Computed properties of SnC3Si20 (P3m1)

SnC3Si20 was derived from GeSi5 (P3m1; itself made from Si by substitution) by replacing Ge by Sn, then replacing 75% of the Sn by C in an ordered pattern.

We optimised the atoms and lattice with plane-wave PBE, keeping the symmetry. For comparison we relaxed it with the machine-learned potential MACE-MPA-0.

Computing times, on virtual CPUs of a shared Intel Xeon (Granite Rapids) server
Method | k-points | One run
PBE | 5×5×4 | 2.8 min on 1 CPU
r2SCAN | 5×5×4 | 91 s on 1 CPU
MACE-MPA-0 | n/a | under 1 s on 1 CPU
One run is the wall time to compute the 24-atom cell from scratch, at fixed geometry with those k-points, plus any analysis of its bands, orbitals and charges, which differs between methods.

A machine-learned potential finds that this structure, once disturbed, distorts and gains at least 9 meV per atom. The density of states is a broadened average over interpolated bands, and can be 20% or more from the value at the Fermi level itself. The formation energy's elemental references include diamond-cubic C.

The crystal is trigonal, P3m1 (No. 156), with a = 7.464 Å, c = 9.094 Å. Its sites are Si 1a (0, 0, 0.229), 3d (0.0150, 0.5075, 0.243), 3d (0.1645, 0.3290, 0.130), 1c (2/3, 1/3, 0.191), 3d (0.3215, 0.1607, 0.590), 1b (1/3, 2/3, 0.609), 1a (0, 0, 0.480), 3d (0.0072, 0.5036, 0.506), 3d (0.2782, 0.1391, 0.850), 1b (1/3, 2/3, 0.866); C 3d (0.1525, 0.3051, 0.919); Sn 1c (2/3, 1/3, 0.914).

Method | Formation energy (eV/atom) | Volume per atom (Å³) | Bulk modulus (GPa) | Density of states within 0.4 eV of E_F (states/eV per atom)
PBE | 0.220 | 18.28 | n/a | 0.13
MACE-MPA-0 | 0.215 | 18.43 | 80 | n/a

It has no band gap in PBE, and the states at the Fermi level are mainly Si p.

At 0 K, MACE-MPA-0 finds no imaginary vibration at the zone centre. In PBE it is unstable against its elements.